Hf2ZrPd4As4 (I-42m)

Hf2ZrPd4As4 was derived from Hf2ZrNi4Sb4 (I-42m) by replacing Sb by As, then replacing Ni by Pd.

How was it computed?
We optimised the atoms and lattice with plane-wave HSE06 in our DFT code, keeping the symmetry. For comparison we relaxed it with r2SCAN (our DFT code) and the machine-learned potential MACE-MPA-0+D3(BJ).

Computing times, on virtual CPUs of a shared AMD EPYC server
Method | k-points | One run
HSE06 (our DFT code) | 6×6×6 | 84 s on 12 CPUs
HSE06 (VASP) | 3×3×3 | not given
r2SCAN (our DFT code) | 6×6×6 | 2.2 min on 1 CPU
r2SCAN+rVV10 (our DFT code) | 6×6×6 | 64 s on 1 CPU
B1WC (VASP) | 3×3×3 | not given
MACE-MPA-0+D3(BJ) | n/a | under 1 s on 1 CPU
PBEsol+DMFT (w2dynamics) | 6×6×6 | not given
One run is the wall time to compute the 11-atom cell from scratch, at fixed geometry with those k-points, plus any analysis of its bands, orbitals and charges, which differs between methods. Semilocal runs correct the energies, forces and stresses of HSE06 (VASP) for a coarse k-mesh, and a single run's time leaves them out. DMFT's k-points and times are for primitive cells, which can have fewer atoms, and one run covers its bands and all the iterations of its loop.

Where are the atoms?
The crystal is tetragonal (I-42m). Its primitive cell in POSCAR format:
Hf2ZrPd4As4
1.0
-3.0412 3.0412 5.9385
3.0412 -3.0412 5.9385
3.0412 3.0412 -5.9385
Pd Zr As Hf
4 1 4 2
Direct
0.8727 0.3792 0
0.6208 0.6208 0.4935
0.3792 0.8727 0
0.1273 0.1273 0.5065
0 0 0
0 0.5 0.5
0.5 0 0.5
0.251 0.251 0
0.749 0.749 0
0.25 0.75 0.5
0.75 0.25 0.5

What does the calculation predict?
Band gap (eV): HSE06 gives 0.75, r2SCAN gives 0.65
Formation energy (eV/atom): HSE06 gives −0.887, r2SCAN gives −0.775, MACE-MPA-0+D3(BJ) gives −0.689
Volume per atom (Å³): HSE06 gives 19.97, r2SCAN gives 20.12, MACE-MPA-0+D3(BJ) gives 17.95
Harmonic-mean electron mass (m_e): r2SCAN gives 0.435

In HSE06 the gap is indirect; the valence edge is mainly Hf d, Zr d and Pd p. The hybrid B1WC in the program VASP disagrees on the band gap, giving 1.02 eV. Dynamical mean-field theory (PBEsol+DMFT in w2dynamics; U = 5.1 eV and J = 0.7 eV on Pd d; a static U of 2 eV on As p) describes the paramagnet at 600 K. Such results depend on U and J, and a gap is typically 0.6 eV off. The paramagnet is an insulator, whose states are 15% Pd d just below the gap and 15% just above. It has a gap of about 0.4 eV and no large unscreened d moment.

What is known of its stability?
At 0 K, PBEsol in our DFT code finds no imaginary vibration at the zone centre, though MACE-MPA-0+D3(BJ) finds it unstable, with imaginary vibration at the zone centre (down to 76i cm⁻¹).